Relaxed structures: Ag2HgSiSTe3

In Ag2HgSiSTe3, every Hg atom was replaced by Cu, Zn or Cd. Each began in the structure of Ag2HgSiSTe3, and the atoms and the lattice relaxed within its symmetry.

Ag2HgSiSTe3 (Cm), relaxed in r2SCAN (VASP):
{"group": "Cm", "cell": {"a": 9.06, "b": 8.688, "c": 7.403, "beta": 126.28}, "sites": [["Ag", "4b", 0.0065, 0.2198, 0.0064], ["Hg", "2a", 0.4005, 0, 0.4867], ["S", "2a", 0.3638, 0.5, 0.7318], ["Si", "2a", 0.4737, 0.5, 0.551], ["Te", "2a", 0.3247, 0, 0.8021], ["Te", "4b", 0.3781, 0.2766, 0.2778]]}

Ag2HgSiSTe3 (Cm), relaxed in MS-PBEl (VASP):
{"group": "Cm", "cell": {"a": 9.269, "b": 8.662, "c": 7.396, "beta": 126.58}, "sites": [["Ag", "4b", 0.0097, 0.2284, 0.0156], ["Hg", "2a", 0.3835, 0, 0.4702], ["S", "2a", 0.3793, 0.5, 0.7441], ["Si", "2a", 0.4785, 0.5, 0.5544], ["Te", "2a", 0.3239, 0, 0.7957], ["Te", "4b", 0.3737, 0.2769, 0.2721]]}

Ag2HgSiSTe3 (Cm), relaxed in revPBE0 (VASP):
{"group": "Cm", "cell": {"a": 9.334, "b": 8.713, "c": 7.484, "beta": 126.14}, "sites": [["Ag", "4b", 0.007, 0.2263, 0.012], ["Hg", "2a", 0.3893, 0, 0.4764], ["S", "2a", 0.3817, 0.5, 0.7405], ["Si", "2a", 0.4787, 0.5, 0.5523], ["Te", "2a", 0.3177, 0, 0.7893], ["Te", "4b", 0.3752, 0.2778, 0.2786]]}

Ag2CuSiSTe3 (Cm), relaxed in PBEsol (VASP):
{"group": "Cm", "cell": {"a": 7.697, "b": 8.343, "c": 7.362, "beta": 120.88}, "sites": [["Ag", "4b", 0.0341, 0.2212, 0.0082], ["Cu", "2a", 0.4979, 0, 0.4674], ["S", "2a", 0.1587, 0, 0.269], ["Si", "2a", 0.0302, 0, 0.4686], ["Te", "2a", 0.1498, 0.5, 0.2331], ["Te", "4b", 0.1317, 0.252, 0.7028]]}

Ag2ZnSiSTe3 (Cm), relaxed in PBEsol (VASP):
{"group": "Cm", "cell": {"a": 8.177, "b": 8.393, "c": 7.378, "beta": 122.91}, "sites": [["Ag", "4b", 0.0243, 0.2211, 0.0025], ["S", "2a", 0.1528, 0, 0.2668], ["Si", "2a", 0.0339, 0, 0.4685], ["Te", "2a", 0.161, 0.5, 0.2269], ["Te", "4b", 0.1337, 0.2414, 0.7122], ["Zn", "2a", 0.0043, 0.5, 0.4685]]}

Ag2ZnSiSTe3 (Cm), relaxed in revPBE0 (VASP):
{"group": "Cm", "cell": {"a": 8.273, "b": 8.504, "c": 7.572, "beta": 122.26}, "sites": [["Ag", "4b", 0.0261, 0.224, 0.0008], ["S", "2a", 0.1502, 0, 0.2741], ["Si", "2a", 0.0316, 0, 0.468], ["Te", "2a", 0.1674, 0.5, 0.2359], ["Te", "4b", 0.1316, 0.2373, 0.7045], ["Zn", "2a", 0.0035, 0.5, 0.4717]]}

Ag2CdSiSTe3 (Cm), relaxed in PBEsol (VASP):
{"group": "Cm", "cell": {"a": 8.518, "b": 8.693, "c": 7.323, "beta": 124.36}, "sites": [["Ag", "4b", 0.0173, 0.2233, 0.004], ["Cd", "2a", 0.0162, 0.5, 0.4698], ["S", "2a", 0.1399, 0, 0.2582], ["Si", "2a", 0.0345, 0, 0.4658], ["Te", "2a", 0.1714, 0.5, 0.2109], ["Te", "4b", 0.1358, 0.2284, 0.7237]]}

Ag2CdSiSTe3 (Cm), relaxed in MS-PBEl (VASP):
{"group": "Cm", "cell": {"a": 8.65, "b": 8.765, "c": 7.436, "beta": 124.44}, "sites": [["Ag", "4b", 0.0163, 0.229, 0.9987], ["Cd", "2a", 0.0181, 0.5, 0.4734], ["S", "2a", 0.1361, 0, 0.2607], ["Si", "2a", 0.0338, 0, 0.4654], ["Te", "2a", 0.1744, 0.5, 0.2175], ["Te", "4b", 0.1365, 0.2266, 0.7229]]}

Ag2CdSiSTe3 (Cm), relaxed in revPBE0 (VASP):
{"group": "Cm", "cell": {"a": 8.617, "b": 8.816, "c": 7.517, "beta": 123.68}, "sites": [["Ag", "4b", 0.0205, 0.2253, 0.0016], ["Cd", "2a", 0.0139, 0.5, 0.4742], ["S", "2a", 0.1365, 0, 0.2656], ["Si", "2a", 0.031, 0, 0.4652], ["Te", "2a", 0.1766, 0.5, 0.2227], ["Te", "4b", 0.1346, 0.225, 0.7147]]}
